Orthorhombic Mn2Co3RuSn2 from first principles

Mn2Co3RuSn2 was modelled from MnCo2Sn (P4/mmm) by replacing 25% of the Co by Ru in an ordered pattern.

Structure relaxed by r2SCAN in our DFT code. Also run on that structure: AM05 (VASP). Relaxed separately: PBEsol (our DFT code) and the machine-learned potential MACE-MPA-0.

Computing times, on virtual CPUs of a shared AMD EPYC server
Method | k-points | One run
r2SCAN (our DFT code) | 9×9×9 | 1.9 min on 2 CPUs
PBEsol (our DFT code) | 9×9×9 | 2.2 min on 1 CPU
AM05 (VASP) | 9×9×9 | not given
MACE-MPA-0 | n/a | under 1 s on 1 CPU
PBEsol+DMFT (w2dynamics) | 8×8×8 | not given
One run is the wall time to compute the 8-atom cell from scratch, at fixed geometry with those k-points, plus any analysis of its bands, orbitals and charges, which differs between methods. DMFT's k-points and times are for primitive cells, which can have fewer atoms, and one run covers its bands and all the iterations of its loop.

r2SCAN tends to overstate a metal's moments. The formation energy's elemental references include antiferromagnetic fcc Mn. The density of states is a broadened average over interpolated bands, and can be 20% or more from the value at the Fermi level itself. Bulk Mn2Co3RuSn2 was computed with parallel spins. At its relaxed geometry under PBEsol, one antiparallel start ends about 55 meV per magnetic atom higher, and no other order was tried.

The crystal is orthorhombic, Fmmm (No. 69), with a = 6.300 Å, b = 8.386 Å, c = 8.424 Å. Its sites are Mn 8e (1/4, 1/4, 0); Ru 4a (0, 0, 0); Co 4b (0, 0, 1/2), 8c (0, 1/4, 1/4); Sn 8d (1/4, 0, 1/4).

At 0 K, r2SCAN finds no imaginary vibration at the zone centre. Its r2SCAN energy of mixing from MnCo2Sn and MnRu2Sn in the P4/mmm structure is +36 meV/atom.

Formation energy (eV/atom): r2SCAN gives −0.058, PBEsol gives 0.005, MACE-MPA-0 gives −0.023
Spin moment per atom (μB): r2SCAN gives 1.20, PBEsol gives 1.13, AM05 gives 1.13
Volume per atom (Å³): r2SCAN gives 13.91, PBEsol gives 13.46, MACE-MPA-0 gives 14.06
Bulk modulus (GPa): PBEsol gives 194, MACE-MPA-0 gives 182
Density of states within 0.4 eV of E_F (states/eV per atom): r2SCAN gives 0.74, PBEsol gives 0.60, AM05 gives 0.66
Shear modulus (GPa): PBEsol gives 84, MACE-MPA-0 gives 80

It has no band gap in r2SCAN, and the states at the Fermi level are mainly Co d and Mn d. Dynamical mean-field theory (PBEsol+DMFT in w2dynamics; U = 7.3 eV and J = 0.88 eV on Co d; U = 6 eV and J = 0.76 eV on Mn d; U = 4.7 eV and J = 0.62 eV on Ru d) describes the paramagnet at 600 K. Such results depend on U and J. The paramagnet is a bad metal, in which d electrons of Mn scatter too strongly to form quasiparticles, so it has no mass enhancement. It has unscreened d moments of up to 3.7 μB.